Relaxed structures: Tc

A uniaxial stress strained pure Tc along [1-100]. Positive strain is tensile. The atoms and the rest of the lattice relaxed, so that the only stress is the imposed one.

Tc (P63/mmc), relaxed in vdW-DF-cx (Quantum ESPRESSO):
{"group": "P6_3/mmc", "cell": {"a": 2.727, "c": 4.36}, "sites": [["Tc", "2c", "1/3", "2/3", 0.25]]}

Tc (P63/mmc), relaxed in PBE (SIESTA):
{"group": "P6_3/mmc", "cell": {"a": 2.762, "c": 4.41}, "sites": [["Tc", "2c", "1/3", "2/3", 0.25]]}

Tc (P63/mmc), -1.2% uniaxial strain along [1-100], relaxed in PBEsol (VASP):
{"group": "Cmcm", "cell": {"a": 2.737, "b": 4.659, "c": 4.365}, "sites": [["Tc", "4c", 0, 0.3306, 0.75]]}

Tc (P63/mmc), -1.2% uniaxial strain along [1-100], relaxed in vdW-DF-cx (Quantum ESPRESSO):
{"group": "Cmcm", "cell": {"a": 2.741, "b": 4.666, "c": 4.37}, "sites": [["Tc", "4c", 0, 0.3306, 0.75]]}

Tc (P63/mmc), -1.2% uniaxial strain along [1-100], relaxed in r2SCAN (VASP):
{"group": "Cmcm", "cell": {"a": 2.753, "b": 4.684, "c": 4.396}, "sites": [["Tc", "4c", 0, 0.3299, 0.75]]}

Tc (P63/mmc), -1.2% uniaxial strain along [1-100], relaxed in PBE (SIESTA):
{"group": "Cmcm", "cell": {"a": 2.777, "b": 4.726, "c": 4.421}, "sites": [["Tc", "4c", 0, 0.331, 0.75]]}

Tc (P63/mmc), +1.2% uniaxial strain along [1-100], relaxed in PBEsol (VASP):
{"group": "Cmcm", "cell": {"a": 2.709, "b": 4.772, "c": 4.344}, "sites": [["Tc", "4c", 0, 0.3356, 0.25]]}

Tc (P63/mmc), +1.2% uniaxial strain along [1-100], relaxed in vdW-DF-cx (Quantum ESPRESSO):
{"group": "Cmcm", "cell": {"a": 2.713, "b": 4.78, "c": 4.349}, "sites": [["Tc", "4c", 0, 0.3356, 0.25]]}

Tc (P63/mmc), +1.2% uniaxial strain along [1-100], relaxed in r2SCAN (VASP):
{"group": "Cmcm", "cell": {"a": 2.723, "b": 4.797, "c": 4.374}, "sites": [["Tc", "4c", 0, 0.336, 0.25]]}

Tc (P63/mmc), +1.2% uniaxial strain along [1-100], relaxed in PBE (SIESTA):
{"group": "Cmcm", "cell": {"a": 2.749, "b": 4.841, "c": 4.399}, "sites": [["Tc", "4c", 0, 0.3351, 0.25]]}

Tc (P63/mmc), +2.4% uniaxial strain along [1-100], relaxed in PBEsol (VASP):
{"group": "Cmcm", "cell": {"a": 2.699, "b": 4.828, "c": 4.332}, "sites": [["Tc", "4c", 0, 0.3371, 0.25]]}

Tc (P63/mmc), +2.4% uniaxial strain along [1-100], relaxed in vdW-DF-cx (Quantum ESPRESSO):
{"group": "Cmcm", "cell": {"a": 2.703, "b": 4.836, "c": 4.337}, "sites": [["Tc", "4c", 0, 0.3371, 0.25]]}

Tc (P63/mmc), +2.4% uniaxial strain along [1-100], relaxed in r2SCAN (VASP):
{"group": "Cmcm", "cell": {"a": 2.712, "b": 4.854, "c": 4.362}, "sites": [["Tc", "4c", 0, 0.3375, 0.25]]}

Tc (P63/mmc), +2.4% uniaxial strain along [1-100], relaxed in PBE (SIESTA):
{"group": "Cmcm", "cell": {"a": 2.737, "b": 4.898, "c": 4.387}, "sites": [["Tc", "4c", 0, 0.3369, 0.25]]}

Tc (P63/mmc), +2.4% uniaxial strain along [1-100], other dimensions held, relaxed in PBEsol (VASP):
{"group": "Cmcm", "cell": {"a": 2.722, "b": 4.828, "c": 4.355}, "sites": [["Tc", "4c", 0, 0.3362, 0.25]]}

Tc (P63/mmc), +2.4% uniaxial strain along [1-100], other dimensions held, relaxed in vdW-DF-cx (Quantum ESPRESSO):
{"group": "Cmcm", "cell": {"a": 2.727, "b": 4.836, "c": 4.36}, "sites": [["Tc", "4c", 0, 0.3362, 0.25]]}

Tc (P63/mmc), +2.4% uniaxial strain along [1-100], other dimensions held, relaxed in r2SCAN (VASP):
{"group": "Cmcm", "cell": {"a": 2.737, "b": 4.854, "c": 4.386}, "sites": [["Tc", "4c", 0, 0.3366, 0.25]]}

Tc (P63/mmc), +2.4% uniaxial strain along [1-100], other dimensions held, relaxed in PBE (SIESTA):
{"group": "Cmcm", "cell": {"a": 2.762, "b": 4.898, "c": 4.411}, "sites": [["Tc", "4c", 0, 0.3361, 0.25]]}
